Hexagonal TiMo3N4 from first principles

The starting structure is that of MoN (P6_3mc), with 1/4 of the Mo replaced by Ti in one ordered arrangement.

VASP relaxed the cell in PBEsol, with PBE PAW potentials (N, Ti_sv, Mo_sv), a 520 eV cutoff, Gaussian smearing of 0.1 eV. A copy was also relaxed with the machine-learned potential MACE-MPA-0.

Computing times, on virtual CPUs of a shared server
Method | k-points | One run
PBEsol (VASP) | 7×7×6 | 2.3 min on 6 CPUs
r2SCAN (VASP) | 7×7×6 | 5.8 min on 6 CPUs
MACE-MPA-0 | n/a | 1 s on 1 CPU
One run is the wall time to compute the 16-atom cell from scratch, at fixed geometry with those k-points, plus any analysis of its bands, orbitals and charges, which differs between methods.

The density of states is a broadened average over interpolated bands, and can be 20% or more from the value at the Fermi level itself.

data_TiMo3N4
_symmetry_space_group_name_H-M 'P63/mmc'
_symmetry_Int_Tables_number 194
_cell_length_a 5.664
_cell_length_b 5.664
_cell_length_c 5.59
_cell_angle_alpha 90
_cell_angle_beta 90
_cell_angle_gamma 120
loop_
_atom_site_label
_atom_site_fract_x
_atom_site_fract_y
_atom_site_fract_z
N1 0.3295 0.1648 0.25
N2 0.3333 0.6667 0.25
Ti1 0 0 0
Mo1 0 0.5 0

Property | PBEsol | MACE-MPA-0
Formation energy (eV/atom) | −0.925 | −0.667
Volume per atom (Å³) | 9.71 | 9.98
Bulk modulus (GPa) | n/a | 384
Density of states within 0.4 eV of E_F (states/eV per atom) | 0.45 | n/a

It has no band gap in PBEsol, and the states at the Fermi level are mainly Mo d.

At 0 K, MACE-MPA-0 finds it unstable, with imaginary vibration at the zone centre (down to 82i cm⁻¹).